Relaxed structures: SnGeSb4Te8

The amount of As in SnGeSb4Te8 was varied, by putting it in place of one Te atom (site 4 of 4) in cells of 42 and 14 atoms. In each cell the atoms and the lattice relaxed.

SnGeSb4Te8 (R-3m), relaxed in rev-vdW-DF2 (VASP):
{"group": "R-3m", "cell": {"a": 4.326, "c": 82.568}, "sites": [["Ge", "3b", 0, 0, 0.5], ["Sb", "6c", 0, 0, 0.2111], ["Sb", "6c", 0, 0, 0.286], ["Sn", "3a", 0, 0, 0], ["Te", "6c", 0, 0, 0.0679], ["Te", "6c", 0, 0, 0.1464], ["Te", "6c", 0, 0, 0.3565], ["Te", "6c", 0, 0, 0.4348]]}

SnGeSb4Te8 (R-3m), relaxed in optB88-vdW (CP2K):
{"group": "R-3m", "cell": {"a": 4.413, "c": 84.436}, "sites": [["Ge", "3b", 0, 0, 0.5], ["Sb", "6c", 0, 0, 0.2112], ["Sb", "6c", 0, 0, 0.2861], ["Sn", "3a", 0, 0, 0], ["Te", "6c", 0, 0, 0.0673], ["Te", "6c", 0, 0, 0.1463], ["Te", "6c", 0, 0, 0.3564], ["Te", "6c", 0, 0, 0.4353]]}

As substituting for Te (site 4 of 4) in SnGeSb4Te8 (R-3m), 4.17% As, relaxed in rev-vdW-DF2 (VASP):
42
Lattice="-6.4957 -3.7503 -0.003 -0.0278 -7.4525 -0.0015 2.1747 1.2555 27.169" pbc="T T T"
Sn -4.35 -7.469 0.01
Sn -2.175 -3.735 0.011
Sn 0.001 0.001 0.016
Te -4.34 -4.987 1.936
Te -0.021 -4.968 1.938
Te -2.168 -1.252 1.939
Sb -2.17 -6.218 3.949
Sb -4.325 -2.497 3.952
Sb -0.002 -2.473 3.95
Te -4.337 -7.461 5.657
Te -2.162 -3.728 5.659
Te 0.013 0.007 5.676
Te -4.315 -5.007 8.292
Te -0.026 -4.935 8.293
Te -2.197 -1.269 8.294
Sb -2.107 -6.252 10.033
Sb -4.385 -2.532 10.011
Sb 0 -2.401 10.035
Te -4.346 -7.469 11.944
Te -2.173 -3.731 11.946
As 0.008 0.005 11.894
Ge -0.013 -5.194 13.429
Ge -4.532 -4.867 13.428
Ge -1.92 -1.108 13.415
Te -2.192 -6.21 15.207
Te -4.332 -2.501 15.218
Te -0.006 -2.496 15.209
Sb 0.017 0.01 17.092
Sb -4.335 -7.465 17.207
Sb -2.164 -3.724 17.208
Te -4.33 -4.977 18.909
Te -0.007 -4.963 18.911
Te -2.157 -1.245 18.917
Te -2.194 -6.225 21.532
Te -4.341 -2.506 21.533
Te -0.02 -2.49 21.534
Sb -4.349 -7.468 23.243
Sb -2.174 -3.735 23.244
Sb -0.001 0 23.241
Te -4.337 -4.982 25.267
Te -0.016 -4.967 25.268
Te -2.164 -1.249 25.268

As substituting for Te (site 4 of 4) in SnGeSb4Te8 (R-3m), 4.17% As, relaxed in optB88-vdW (CP2K):
42
Lattice="-6.6303 -3.828 -0.0039 -0.0204 -7.6208 -0.002 2.2226 1.2832 27.7267" pbc="T T T"
Sn -4.432 -7.631 0.009
Sn -6.625 -3.825 0.01
Sn -2.215 -3.816 0.011
Te -4.426 -5.093 1.964
Te -0.014 -5.079 1.966
Te -2.209 -1.276 1.97
Sb -2.21 -6.355 4.015
Sb -4.41 -2.546 4.018
Sb 0.002 -2.53 4.017
Te -4.422 -7.626 5.722
Te -2.205 -3.809 5.723
Te 0.012 0.007 5.737
Te -4.404 -5.112 8.488
Te -0.019 -5.051 8.49
Te -2.239 -1.293 8.491
Sb -2.175 -6.379 10.227
Sb -4.456 -2.573 10.201
Sb -0.001 -2.487 10.229
As 0.003 0.002 12.137
Te -4.431 -7.63 12.179
Te -2.214 -3.815 12.181
Ge -0.018 -5.373 13.686
Ge -4.682 -4.95 13.684
Ge -1.919 -1.108 13.684
Te -2.2 -6.364 15.53
Te -4.448 -2.568 15.542
Te -0.002 -2.516 15.532
Sb 0.018 0.01 17.394
Sb -4.422 -7.632 17.599
Sb -2.21 -3.806 17.601
Te -4.401 -5.095 19.272
Te -0.003 -5.057 19.274
Te -2.22 -1.282 19.28
Te -2.219 -6.358 22.027
Te -4.423 -2.554 22.029
Te -0.006 -2.536 22.029
Sb -4.426 -7.628 23.735
Sb -2.209 -3.812 23.737
Sb 0.008 0.005 23.731
Te -4.414 -5.088 25.801
Te -0.004 -5.071 25.803
Te -2.203 -1.272 25.802

As substituting for Te (site 4 of 4) in SnGeSb4Te8 (R-3m), 12.5% As, relaxed in rev-vdW-DF2 (VASP):
14
Lattice="2.1148 3.6629 0 -2.1641 3.6914 0.0221 -0.1267 -2.3688 27.0182" pbc="T T T"
Sn 2.056 3.697 0.069
Te -0.094 2.496 2
Sb -0.092 4.936 4.067
Te -0.068 0.039 5.791
Te -0.06 2.476 8.366
Sb 0.062 4.848 10.179
As -0.067 0.038 11.873
Ge 0.078 2.397 13.156
Te -0.163 4.978 15.048
Sb -0.063 0.036 16.955
Te -0.166 2.537 18.755
Te -0.232 5.018 21.388
Sb -0.185 0.107 23.11
Te -0.233 2.576 25.175

As substituting for Te (site 4 of 4) in SnGeSb4Te8 (R-3m), 12.5% As, relaxed in optB88-vdW (CP2K):
14
Lattice="2.154 3.7308 0 -2.283 3.8053 0.0388 -0.2091 -2.3665 27.3464" pbc="T T T"
Sn 2.088 3.769 0.069
Te -0.202 2.603 2.027
Sb -0.165 5.069 4.114
Te -0.142 0.082 5.806
Te -0.135 2.565 8.467
Sb 0.107 4.912 10.287
As -0.142 0.082 12.017
Ge 0.133 2.41 13.334
Te -0.312 5.154 15.266
Sb -0.081 0.046 17.195
Te -0.296 2.658 18.974
Te -0.409 5.21 21.715
Sb -0.263 0.152 23.407
Te -0.43 2.735 25.501
